HfTaV2C4 (P4/mmm)

This crystal was built from HfTaTi2C4 (P4/mmm; itself made from TaC by substitution) by replacing Ti by V.

How was it computed?
VASP relaxed the cell in PBEsol, with PBE PAW potentials (C, V_sv, Hf_pv, Ta_pv), a 520 eV cutoff, Gaussian smearing of 0.1 eV. A copy was also relaxed with the machine-learned potential PET-OMat-S and PBE (GPAW).

Computing times, on virtual CPUs of a shared server
Method | k-points | One run
PBEsol (VASP) | 13×13×5 | not given
PBE (GPAW) | 13×13×5 | 2.7 min on 2 CPUs
PET-OMat-S | n/a | under 1 s on 1 CPU
One run is the wall time to compute the 8-atom cell from scratch, at fixed geometry with those k-points, plus any analysis of its bands, orbitals and charges, which differs between methods.

The density of states is a broadened average over interpolated bands, and can be 20% or more from the value at the Fermi level itself. The formation energy's elemental references include diamond-cubic C.

What does the calculation predict?
Method | Formation energy (eV/atom) | Volume per atom (Å³) | Bulk modulus (GPa) | Density of states at E_F (states/eV per atom)
PBEsol | −0.568 | 10.30 | n/a | 0.44
PET-OMat-S | −0.548 | 10.58 | 274 | n/a
PBE | −0.528 | 10.64 | n/a | 0.47

It has no band gap in PBEsol, and the states at the Fermi level are mainly V d.

What is known of its stability?
At 0 K, PET-OMat-S finds it unstable, with imaginary vibration in a supercell of 32 atoms (down to 69i cm⁻¹).

Where are the atoms?
The crystal is tetragonal (P4/mmm). Its primitive cell in POSCAR format:
HfTaV2C4
1.0
3.0859 0 0
0 3.0859 0
0 0 8.6529
C V Hf Ta
4 2 1 1
Direct
0 0 0.5
0.5 0.5 0.7466
0 0 0
0.5 0.5 0.2534
0 0 0.247
0 0 0.753
0.5 0.5 0
0.5 0.5 0.5